WMo5C6 (P-6m2)

The starting structure is that of MoC (P-6m2), with 1/6 of the Mo replaced by W in one ordered arrangement.

Our DFT code relaxed the cell in PBEsol, with our DFT code's soft PAW datasets, plane waves to 420 eV, Gaussian smearing of 0.1 eV. That geometry also served for the hybrid HSE06 (our DFT code). A copy was also relaxed with the machine-learned potential PET-OMat-S and r2SCAN (VASP).

Computing times, on virtual CPUs of a shared AMD EPYC server
Method | k-points | One run
PBEsol (our DFT code) | 12×12×2 | 38 s on 1 CPU
r2SCAN (VASP) | 12×12×2 | not given
HLE17 (VASP) | 12×12×2 | not given
HSE06 (our DFT code) | 11×11×2 | 52 s on 4 CPUs
HISS (our DFT code) | 11×11×2 | 53 s on 4 CPUs
PET-OMat-S | n/a | under 1 s on 1 CPU
PBEsol+DMFT (w2dynamics) | 16×16×2 | not given
One run is the wall time to compute the 12-atom cell from scratch, at fixed geometry with those k-points, plus any analysis of its bands, orbitals and charges, which differs between methods. DMFT's k-points and times are for primitive cells, which can have fewer atoms, and one run covers its bands and all the iterations of its loop.

The formation energy's elemental references include diamond-cubic C. HSE06 tends to make a metal's bands too wide and its moments too large, so a GGA is often nearer to measurement. The density of states is a broadened average over interpolated bands, and can be 20% or more from the value at the Fermi level itself.

The crystal is hexagonal, P-6m2 (No. 187), with a = 2.893 Å, c = 16.854 Å. Its sites are C 2g (0, 0, 0.2504), 2g (0, 0, 0.0837), 2g (0, 0, 0.4168); Mo 2i (2/3, 1/3, 0.3336), 2i (2/3, 1/3, 0.1672), 1f (2/3, 1/3, 1/2); W 1e (2/3, 1/3, 0).

Property | PBEsol | HSE06 | PET-OMat-S | r2SCAN
Formation energy (eV/atom) | −0.231 | n/a | −0.208 | −0.213
Volume per atom (Å³) | 10.18 | n/a | 10.43 | 10.39
Bulk modulus (GPa) | 380 | n/a | 352 | n/a
Density of states within 0.4 eV of E_F (states/eV per atom) | 0.22 | 0.15 | n/a | 0.20
Shear modulus (GPa) | 266 | n/a | 234 | n/a
Debye temperature from elasticity (K) | 783 | n/a | 739 | n/a
Highest phonon at Γ (cm⁻¹) | 740 | n/a | 728 | n/a

It has no band gap in PBEsol, and the states at the Fermi level are mainly Mo d. It has none in HSE06 or HISS either. Dynamical mean-field theory (PBEsol+DMFT in w2dynamics; U = 3.2 eV and J = 0.53 eV on Mo d) describes the paramagnet at 600 K. Such results depend on U and J. The paramagnet is a Fermi liquid. It has a mass enhancement of 1.0 and no large unscreened d moment.

At 0 K, PBEsol finds no imaginary vibration at the zone centre.